Relaxed structures: Ag

Films of Ag with (10-11) faces were cut to different thicknesses. Each has the bulk's composition, and bare surfaces. The in-plane lattice was held at the bulk's, and all atoms relaxed.

The (10-11) surface of Ag (R-3m), 4.9 Å film, relaxed in r2SCAN (VASP):
6
Lattice="7.3012 -0.0263 0 -0.5688 2.8517 0 0 0 16.5419" pbc="T T F"
Ag 4.613 2.403 6.699
Ag -0.044 1.474 7.015
Ag 2.615 0.522 7.355
Ag 5.24 1.045 9.187
Ag 0.597 0.119 9.527
Ag 2.672 2.016 9.843

The (10-11) surface of Ag (R-3m), 4.9 Å film, relaxed in PBEsol (VASP):
6
Lattice="7.2074 -0.025 0 -0.5611 2.8132 0 0 0 16.5419" pbc="T T F"
Ag 4.567 2.373 6.68
Ag -0.028 1.457 7.036
Ag 2.604 0.519 7.411
Ag 5.149 1.027 9.131
Ag 0.575 0.115 9.506
Ag 2.626 1.986 9.862

The (10-11) surface of Ag (R-3m), 7.4 Å film, relaxed in r2SCAN (VASP):
9
Lattice="7.3012 -0.0263 0 -0.5688 2.8517 0 0 0 18.9937" pbc="T T F"
Ag 4.612 2.402 6.584
Ag -0.017 1.479 7.021
Ag 2.646 0.528 7.495
Ag 5.173 1.032 9.003
Ag 0.558 0.111 9.497
Ag 2.676 2.016 9.991
Ag 5.203 2.52 11.499
Ag 0.565 1.595 11.973
Ag 3.237 0.646 12.409

The (10-11) surface of Ag (R-3m), 7.4 Å film, relaxed in PBEsol (VASP):
9
Lattice="7.2074 -0.025 0 -0.5611 2.8132 0 0 0 18.9937" pbc="T T F"
Ag 4.551 2.37 6.609
Ag -0.016 1.459 7.047
Ag 2.615 0.522 7.531
Ag 5.107 1.019 8.998
Ag 0.551 0.11 9.497
Ag 2.641 1.989 9.995
Ag 5.133 2.486 11.463
Ag 0.557 1.574 11.946
Ag 3.198 0.638 12.384

The (10-11) surface of Ag (R-3m), 9.8 Å film, relaxed in r2SCAN (VASP):
12
Lattice="7.3012 -0.0263 0 -0.5688 2.8517 0 0 0 21.4455" pbc="T T F"
Ag 4.608 2.402 6.528
Ag -0.023 1.478 6.986
Ag 2.648 0.528 7.489
Ag 5.154 1.028 8.95
Ag 0.565 0.113 9.475
Ag 2.661 2.013 10.034
Ag 5.182 2.516 11.412
Ag 0.547 1.592 11.971
Ag 3.259 0.65 12.495
Ag 5.765 1.15 13.956
Ag 1.135 0.226 14.46
Ag 3.235 2.128 14.918

The (10-11) surface of Ag (R-3m), 9.8 Å film, relaxed in PBEsol (VASP):
12
Lattice="7.2074 -0.025 0 -0.5611 2.8132 0 0 0 21.4455" pbc="T T F"
Ag 4.552 2.37 6.58
Ag -0.02 1.459 7.037
Ag 2.618 0.522 7.539
Ag 5.091 1.015 8.972
Ag 0.558 0.111 9.492
Ag 2.629 1.987 10.042
Ag 5.115 2.483 11.404
Ag 0.54 1.57 11.954
Ag 3.213 0.641 12.473
Ag 5.686 1.134 13.907
Ag 1.117 0.223 14.408
Ag 3.192 2.099 14.865

The (10-11) surface of Ag (R-3m), 12.3 Å film, relaxed in r2SCAN (VASP):
15
Lattice="7.3012 -0.0263 0 -0.5688 2.8517 0 0 0 23.8972" pbc="T T F"
Ag 4.608 2.402 6.518
Ag -0.019 1.479 6.972
Ag 2.649 0.528 7.466
Ag 5.158 1.029 8.936
Ag 0.565 0.113 9.454
Ag 2.664 2.014 10.013
Ag 5.171 2.514 11.39
Ag 0.553 1.593 11.949
Ag 3.237 0.646 12.507
Ag 5.743 1.145 13.884
Ag 1.11 0.221 14.443
Ag 3.25 2.131 14.961
Ag 5.758 2.631 16.431
Ag 1.125 1.707 16.926
Ag 3.799 0.758 17.379
